Relaxed structures: SnSe

In SnSe, one Sn atom in 16 was replaced by Ca, Re or Ir. All runs used one cell of 32 atoms, in which the atoms and the lattice relaxed.

SnSe (Fm-3m), relaxed in vdW-DF2 (VASP):
{"group": "Fm-3m", "cell": {"a": 6.29}, "sites": [["Se", "4b", 0, 0, 0.5], ["Sn", "4a", 0, 0, 0]]}

Ca substituting for Sn in SnSe (Fm-3m), 1 in 16, relaxed in r2SCAN (our DFT code):
{"group": "Im-3m", "cell": {"a": 12.047}, "sites": [["Ca", "2a", 0, 0, 0], ["Se", "8c", 0.25, 0.25, 0.25], ["Se", "12d", 0, 0.25, 0.5], ["Se", "12e", 0, 0, 0.2475], ["Sn", "6b", 0, 0, 0.5], ["Sn", "24h", 0, 0.2498, 0.2498]]}

Ca substituting for Sn in SnSe (Fm-3m), 1 in 16, relaxed in PBEsol (VASP):
{"group": "Im-3m", "cell": {"a": 11.914}, "sites": [["Ca", "2a", 0, 0, 0], ["Se", "8c", 0.25, 0.25, 0.25], ["Se", "12d", 0, 0.25, 0.5], ["Se", "12e", 0, 0, 0.2479], ["Sn", "6b", 0, 0, 0.5], ["Sn", "24h", 0, 0.2498, 0.2498]]}

Ca substituting for Sn in SnSe (Fm-3m), 1 in 16, relaxed in vdW-DF2 (VASP):
{"group": "Im-3m", "cell": {"a": 12.56}, "sites": [["Ca", "2a", 0, 0, 0], ["Se", "8c", 0.25, 0.25, 0.25], ["Se", "12d", 0, 0.25, 0.5], ["Se", "12e", 0, 0, 0.2448], ["Sn", "6b", 0, 0, 0.5], ["Sn", "24h", 0, 0.2495, 0.2495]]}

Ca substituting for Sn in SnSe (Fm-3m), 1 in 16, relaxed in LDA (our DFT code):
{"group": "Im-3m", "cell": {"a": 11.8}, "sites": [["Ca", "2a", 0, 0, 0], ["Se", "8c", 0.25, 0.25, 0.25], ["Se", "12d", 0, 0.25, 0.5], ["Se", "12e", 0, 0, 0.2474], ["Sn", "6b", 0, 0, 0.5], ["Sn", "24h", 0, 0.2497, 0.2497]]}

Ca substituting for Sn in SnSe (Fm-3m), 1 in 16, relaxed in HSE06 (our DFT code):
{"group": "Im-3m", "cell": {"a": 12.031}, "sites": [["Ca", "2a", 0, 0, 0], ["Se", "8c", 0.25, 0.25, 0.25], ["Se", "12d", 0, 0.25, 0.5], ["Se", "12e", 0, 0, 0.2477], ["Sn", "6b", 0, 0, 0.5], ["Sn", "24h", 0, 0.2497, 0.2497]]}

Ca substituting for Sn in SnSe (Fm-3m), 1 in 16, relaxed in HISS (our DFT code):
{"group": "Im-3m", "cell": {"a": 12.009}, "sites": [["Ca", "2a", 0, 0, 0], ["Se", "8c", 0.25, 0.25, 0.25], ["Se", "12d", 0, 0.25, 0.5], ["Se", "12e", 0, 0, 0.2478], ["Sn", "6b", 0, 0, 0.5], ["Sn", "24h", 0, 0.2497, 0.2497]]}

Re substituting for Sn in SnSe (Fm-3m), 1 in 16, spin-polarized, relaxed in r2SCAN (our DFT code):
{"group": "Im-3m", "cell": {"a": 11.952}, "sites": [["Re", "2a", 0, 0, 0], ["Se", "8c", 0.25, 0.25, 0.25], ["Se", "12d", 0, 0.25, 0.5], ["Se", "12e", 0, 0, 0.218], ["Sn", "6b", 0, 0, 0.5], ["Sn", "24h", 0, 0.2484, 0.2484]]}

Re substituting for Sn in SnSe (Fm-3m), 1 in 16, spin-polarized, relaxed in PBEsol (VASP):
{"group": "Im-3m", "cell": {"a": 11.799}, "sites": [["Re", "2a", 0, 0, 0], ["Se", "8c", 0.25, 0.25, 0.25], ["Se", "12d", 0, 0.25, 0.5], ["Se", "12e", 0, 0, 0.2173], ["Sn", "6b", 0, 0, 0.5], ["Sn", "24h", 0, 0.2485, 0.2485]]}

Re substituting for Sn in SnSe (Fm-3m), 1 in 16, spin-polarized, relaxed in vdW-DF2 (VASP) (doubtful):
{"group": "Im-3m", "cell": {"a": 12.526}, "sites": [["Re", "2a", 0, 0, 0], ["Se", "8c", 0.25, 0.25, 0.25], ["Se", "12d", 0, 0.25, 0.5], ["Se", "12e", 0, 0, 0.2185], ["Sn", "6b", 0, 0, 0.5], ["Sn", "24h", 0, 0.249, 0.249]]}

Re substituting for Sn in SnSe (Fm-3m), 1 in 16, spin-polarized, relaxed in LDA (our DFT code):
{"group": "Im-3m", "cell": {"a": 11.691}, "sites": [["Re", "2a", 0, 0, 0], ["Se", "8c", 0.25, 0.25, 0.25], ["Se", "12d", 0, 0.25, 0.5], ["Se", "12e", 0, 0, 0.2175], ["Sn", "6b", 0, 0, 0.5], ["Sn", "24h", 0, 0.2486, 0.2486]]}

Ir substituting for Sn in SnSe (Fm-3m), 1 in 16, spin-polarized, relaxed in r2SCAN (our DFT code):
{"group": "Im-3m", "cell": {"a": 11.935}, "sites": [["Ir", "2a", 0, 0, 0], ["Se", "8c", 0.25, 0.25, 0.25], ["Se", "12d", 0, 0.25, 0.5], ["Se", "12e", 0, 0, 0.2191], ["Sn", "6b", 0, 0, 0.5], ["Sn", "24h", 0, 0.248, 0.248]]}

Ir substituting for Sn in SnSe (Fm-3m), 1 in 16, spin-polarized, relaxed in PBEsol (VASP):
{"group": "Im-3m", "cell": {"a": 11.797}, "sites": [["Ir", "2a", 0, 0, 0], ["Se", "8c", 0.25, 0.25, 0.25], ["Se", "12d", 0, 0.25, 0.5], ["Se", "12e", 0, 0, 0.218], ["Sn", "6b", 0, 0, 0.5], ["Sn", "24h", 0, 0.2485, 0.2485]]}

Ir substituting for Sn in SnSe (Fm-3m), 1 in 16, spin-polarized, relaxed in vdW-DF2 (VASP):
{"group": "Im-3m", "cell": {"a": 12.486}, "sites": [["Ir", "2a", 0, 0, 0], ["Se", "8c", 0.25, 0.25, 0.25], ["Se", "12d", 0, 0.25, 0.5], ["Se", "12e", 0, 0, 0.2182], ["Sn", "6b", 0, 0, 0.5], ["Sn", "24h", 0, 0.2479, 0.2479]]}

Ir substituting for Sn in SnSe (Fm-3m), 1 in 16, spin-polarized, relaxed in LDA (our DFT code) (doubtful):
{"group": "Im-3m", "cell": {"a": 11.686}, "sites": [["Ir", "2a", 0, 0, 0], ["Se", "8c", 0.25, 0.25, 0.25], ["Se", "12d", 0, 0.25, 0.5], ["Se", "12e", 0, 0, 0.2182], ["Sn", "6b", 0, 0, 0.5], ["Sn", "24h", 0, 0.2486, 0.2486]]}
